Relaxed structures from a DFT study of As on F's site in YOF (R-3m)

They can include metastable forms and reference structures, such as a clean host or a free molecule. Learned potentials proposed many of the starting structures, and made any amorphous part.

A periodic cell (AsF21O22Y22, charge +4), relaxed in r2SCAN:
66
Lattice="7.5924 -6.5752 0 -7.5924 -2.1917 6.2998 -1.8981 -7.6711 -6.2998" pbc="T T T"
F 0.002 -8.78 -5.652
Y -1.808 -9.787 -4.581
Y 3.777 -13.139 -4.542
Y 1.876 -9.952 -4.528
O 0.029 -10.975 -3.997
O 3.799 -10.988 -3.997
O -1.927 -7.639 -4.05
O 1.668 -7.822 -3.912
O 5.684 -9.663 -2.455
O -0.185 -13.244 -2.449
O -1.846 -9.819 -2.289
O -3.809 -6.56 -2.258
O -0.043 -6.566 -2.272
O 1.887 -9.912 -2.22
O -5.676 -9.815 -2.22
Y -0.032 -10.99 -1.753
Y -1.92 -7.645 -1.848
Y 0.029 -4.383 -1.793
Y -3.761 -10.865 -1.661
Y 3.807 -10.921 -1.74
Y -5.743 -7.65 -1.736
Y 1.809 -7.722 -1.652
Y 5.7 -7.641 -1.635
F -5.649 -12.092 -0.658
F 1.773 -12.136 -0.673
F -1.888 -12.03 -0.67
F -7.616 -8.726 -0.667
F 1.869 -5.493 -0.677
F -1.857 -5.29 -0.671
F 0.053 -2.277 -0.72
F 3.796 -8.76 -0.614
F -3.775 -8.748 -0.557
F -0.018 -8.781 -0.544
F -1.95 -14.242 0.633
F 5.734 -7.613 0.623
F 3.799 -4.422 0.639
F -3.809 -4.423 0.71
F -3.802 -10.991 0.799
F 0.021 -10.997 0.837
F -5.708 -7.717 0.798
F 1.898 -7.647 0.822
F 0.034 -4.364 0.821
As -1.917 -7.627 1.073
Y -1.915 -12.18 1.658
Y -7.67 -8.779 1.717
Y -5.704 -5.548 1.667
Y 1.968 -5.416 1.651
Y -1.899 -4.979 1.732
Y -4.199 -9.026 1.787
Y 0.389 -9.004 1.781
Y 3.846 -8.646 1.771
O -1.906 -9.24 1.852
O -0.532 -6.87 1.944
O -3.313 -6.864 1.955
O -7.619 -6.603 2.275
O 3.799 -6.516 2.313
O 2.129 -9.996 2.357
O -1.863 -3.006 2.357
O -5.536 -5.636 3.876
O -1.888 -5.38 3.928
O -3.853 -8.832 3.966
O 0.068 -8.833 3.964
Y -3.722 -6.614 4.603
Y -0.05 -6.617 4.598
Y -5.585 -3.35 4.626
F -1.899 -7.655 5.554

A periodic cell (AsF21O22Y22, charge +1, atomic moments summing to 0.8 μB), relaxed in r2SCAN:
66
Lattice="7.5924 -6.5752 0 -7.5924 -2.1917 6.2998 -1.8981 -7.6711 -6.2998" pbc="T T T"
F 0.024 -8.799 -5.632
Y 3.813 -13.155 -4.562
Y -1.843 -9.849 -4.596
Y 1.887 -9.933 -4.528
O -1.878 -7.679 -4.067
O 1.932 -14.214 -3.975
O 0.024 -10.993 -3.988
O 3.791 -10.996 -3.957
O 1.832 -7.781 -3.947
O 5.7 -9.808 -2.352
O -0.029 -13.199 -2.31
O -5.713 -9.874 -2.316
O -1.849 -9.868 -2.311
O -3.713 -6.624 -2.27
O 0.025 -6.565 -2.327
O 1.876 -9.875 -2.218
Y -1.792 -7.724 -1.873
Y 0.048 -4.356 -1.792
Y -3.789 -10.964 -1.725
Y -0.009 -11.007 -1.732
Y 3.819 -10.935 -1.711
Y -5.697 -7.689 -1.719
Y 1.881 -7.692 -1.679
Y 5.706 -7.67 -1.723
F -5.672 -12.067 -0.68
F -1.905 -12.05 -0.692
F 1.783 -12.064 -0.723
F -3.878 -8.976 -0.699
F -7.601 -8.79 -0.693
F 3.817 -8.747 -0.706
F 1.886 -5.475 -0.683
F -1.752 -5.247 -0.726
F 0.028 -2.228 -0.716
F -0.112 -8.648 -0.564
As -3.423 -6.772 0.34
F -1.894 -14.237 0.681
F -3.806 -11.062 0.744
F -0.004 -10.943 0.681
F 1.945 -7.681 0.706
F 5.713 -7.674 0.665
F 3.81 -4.41 0.656
F 0.09 -4.343 0.73
F -5.777 -7.811 0.761
F -3.764 -4.213 0.765
Y -1.892 -12.072 1.725
Y -7.591 -8.779 1.712
Y 1.931 -5.499 1.732
Y -5.716 -5.447 1.679
Y -3.891 -9.021 1.824
Y 0.051 -8.806 1.769
Y 3.815 -8.725 1.752
Y -1.699 -5.288 1.804
O -1.894 -9.811 2.242
O -3.714 -6.622 2.236
O -0.012 -6.614 2.245
O 1.892 -9.874 2.297
O -7.577 -6.557 2.269
O -1.84 -3.193 2.336
O -5.607 -5.507 3.947
O -3.823 -8.78 4.024
O 0.009 -8.785 4.023
O -1.883 -5.482 4.005
Y -3.766 -6.592 4.601
Y 0.009 -6.612 4.581
Y -5.666 -3.306 4.564
F -1.891 -7.671 5.615

A periodic cell (AsF21O22Y22, charge -1, atomic moments summing to 0.7 μB), relaxed in r2SCAN:
66
Lattice="7.5924 -6.5752 0 -7.5924 -2.1917 6.2998 -1.8981 -7.6711 -6.2998" pbc="T T T"
F 0.032 -8.791 -5.64
Y 3.743 -13.127 -4.662
Y -1.896 -9.887 -4.619
Y 1.906 -9.866 -4.588
O -1.915 -7.649 -4.257
O 3.815 -10.958 -4.083
O -0.015 -10.974 -4.045
O 1.873 -7.699 -3.999
O 1.94 -9.913 -2.397
O -1.849 -9.811 -2.361
O -3.862 -6.551 -2.427
O 0.003 -6.629 -2.365
O 0.012 -13.135 -2.262
O -5.727 -9.85 -2.289
O 5.684 -9.834 -2.313
O 3.764 -6.588 -2.203
Y -1.967 -7.6 -2.043
Y 3.8 -10.96 -1.78
Y 0.02 -10.94 -1.753
Y -3.773 -10.878 -1.698
Y -5.693 -7.655 -1.749
Y 1.859 -7.722 -1.713
Y 5.685 -7.698 -1.694
Y -0.033 -4.413 -1.737
F -1.921 -5.345 -0.989
F -3.889 -8.776 -0.808
F -5.671 -12.034 -0.673
F -1.883 -11.968 -0.704
F 1.925 -12.04 -0.664
F 3.744 -8.817 -0.678
F -7.563 -8.744 -0.671
F 1.828 -5.503 -0.658
F -0.036 -2.219 -0.655
F 0.395 -9.026 -0.644
As -1.812 -7.646 0.526
F -1.876 -14.178 0.642
F -3.783 -10.902 0.702
F -5.659 -7.675 0.71
F 5.623 -7.692 0.666
F -3.741 -4.409 0.705
F -0.093 -4.412 0.708
F 3.762 -4.388 0.682
F 0 -11.024 0.766
F 1.909 -7.663 0.767
Y -1.889 -12.036 1.741
Y -7.555 -8.757 1.678
Y 3.78 -8.759 1.746
Y -5.692 -5.506 1.766
Y 1.853 -5.503 1.752
Y 0.064 -8.875 1.864
Y -3.82 -8.773 1.878
Y -1.969 -5.392 1.906
O 1.972 -9.938 2.336
O -7.587 -6.605 2.311
O 3.771 -6.568 2.281
O -1.899 -3.198 2.35
O -1.9 -9.927 2.417
O 0.021 -6.548 2.395
O -3.89 -6.53 2.461
O 0.034 -8.785 4.098
O -5.744 -5.473 4.089
O -1.907 -5.436 4.107
Y -3.842 -6.564 4.631
Y 0.009 -6.558 4.599
Y -5.668 -3.305 4.606
F -1.907 -7.658 5.603

A periodic cell (AsF21O22Y22, charge -1, atomic moments summing to 0.7 μB), relaxed in r2SCAN:
66
Lattice="7.5924 -6.5752 0 -7.5924 -2.1917 6.2998 -1.8981 -7.6711 -6.2998" pbc="T T T"
F 0.041 -8.815 -5.638
Y 3.777 -13.145 -4.643
Y -1.887 -9.924 -4.643
Y 1.925 -9.879 -4.565
O -1.884 -7.688 -4.262
O 3.824 -10.979 -4.077
O 0.038 -10.978 -4.018
O 1.853 -7.699 -3.982
O -1.886 -9.925 -2.407
O 5.683 -9.853 -2.355
O -3.756 -6.582 -2.393
O -0.036 -6.549 -2.374
O 0.026 -13.165 -2.268
O -5.726 -9.864 -2.291
O 1.992 -9.925 -2.349
O 3.771 -6.584 -2.216
Y -1.873 -7.757 -2.055
Y 0.044 -10.975 -1.764
Y 3.842 -10.988 -1.755
Y -3.791 -10.917 -1.714
Y -5.657 -7.671 -1.748
Y 1.866 -7.705 -1.729
Y 5.67 -7.706 -1.689
Y -0.044 -4.396 -1.732
F 0.144 -8.884 -0.998
F -3.869 -8.82 -0.812
F 1.927 -12.084 -0.684
F -5.667 -12.045 -0.666
F -1.871 -11.995 -0.693
F 3.768 -8.805 -0.676
F -7.553 -8.75 -0.671
F 1.849 -5.534 -0.66
F -0.061 -2.22 -0.666
F -1.893 -5.037 -0.611
As -1.851 -7.608 0.507
F -1.873 -14.199 0.647
F -3.79 -10.91 0.712
F 0.027 -10.91 0.692
F -5.649 -7.686 0.708
F 1.846 -7.738 0.714
F 5.628 -7.69 0.671
F 3.776 -4.401 0.691
F -3.87 -4.377 0.752
F 0.043 -4.39 0.762
Y -1.893 -12.029 1.721
Y 3.762 -8.767 1.746
Y -7.563 -8.735 1.671
Y -5.701 -5.478 1.776
Y 1.871 -5.508 1.754
Y -3.828 -8.762 1.873
Y 0.025 -8.836 1.9
Y -1.986 -5.382 1.858
O -7.586 -6.561 2.27
O 3.786 -6.578 2.279
O -1.932 -3.212 2.308
O -1.907 -9.92 2.415
O 1.924 -9.906 2.374
O 0.024 -6.547 2.388
O -3.905 -6.516 2.464
O 0.008 -8.774 4.118
O -5.75 -5.471 4.108
O -1.908 -5.445 4.087
Y -3.84 -6.564 4.633
Y 0.003 -6.554 4.594
Y -5.68 -3.298 4.622
F -1.912 -7.656 5.614
